Relaxed structures: Zr4PdPt3Ge4

In Zr4PdPt3Ge4, every Pd atom was replaced by Co or Ni. Each began in the structure of Zr4PdPt3Ge4, and the atoms and the lattice relaxed within its symmetry.

Zr4CoPt3Ge4 (Pm), relaxed in PBEsol (VASP):
{"group": "Pm", "cell": {"a": 6.596, "b": 3.935, "c": 7.571, "beta": 90.58}, "sites": [["Co", "1b", 0.6383, 0.5, 0.9429], ["Ge", "1a", 0.244, 0, 0.3793], ["Ge", "1a", 0.7356, 0, 0.1022], ["Ge", "1b", 0.2684, 0.5, 0.8797], ["Ge", "1b", 0.7549, 0.5, 0.6382], ["Pt", "1a", 0.3556, 0, 0.064], ["Pt", "1a", 0.8492, 0, 0.4317], ["Pt", "1b", 0.1454, 0.5, 0.5617], ["Zr", "1a", 0.4781, 0, 0.689], ["Zr", "1a", 0.977, 0, 0.8148], ["Zr", "1b", 0.0209, 0.5, 0.1795], ["Zr", "1b", 0.5325, 0.5, 0.317]]}

Zr4NiPt3Ge4 (Pm), relaxed in PBEsol (VASP):
{"group": "Pm", "cell": {"a": 6.608, "b": 3.931, "c": 7.587, "beta": 90.29}, "sites": [["Ge", "1a", 0.2464, 0, 0.3778], ["Ge", "1a", 0.7394, 0, 0.1079], ["Ge", "1b", 0.2619, 0.5, 0.8787], ["Ge", "1b", 0.7521, 0.5, 0.636], ["Ni", "1b", 0.6393, 0.5, 0.943], ["Pt", "1a", 0.3597, 0, 0.062], ["Pt", "1a", 0.8527, 0, 0.4332], ["Pt", "1b", 0.1433, 0.5, 0.5611], ["Zr", "1a", 0.474, 0, 0.6865], ["Zr", "1a", 0.9754, 0, 0.8139], ["Zr", "1b", 0.0233, 0.5, 0.1812], ["Zr", "1b", 0.5324, 0.5, 0.3188]]}
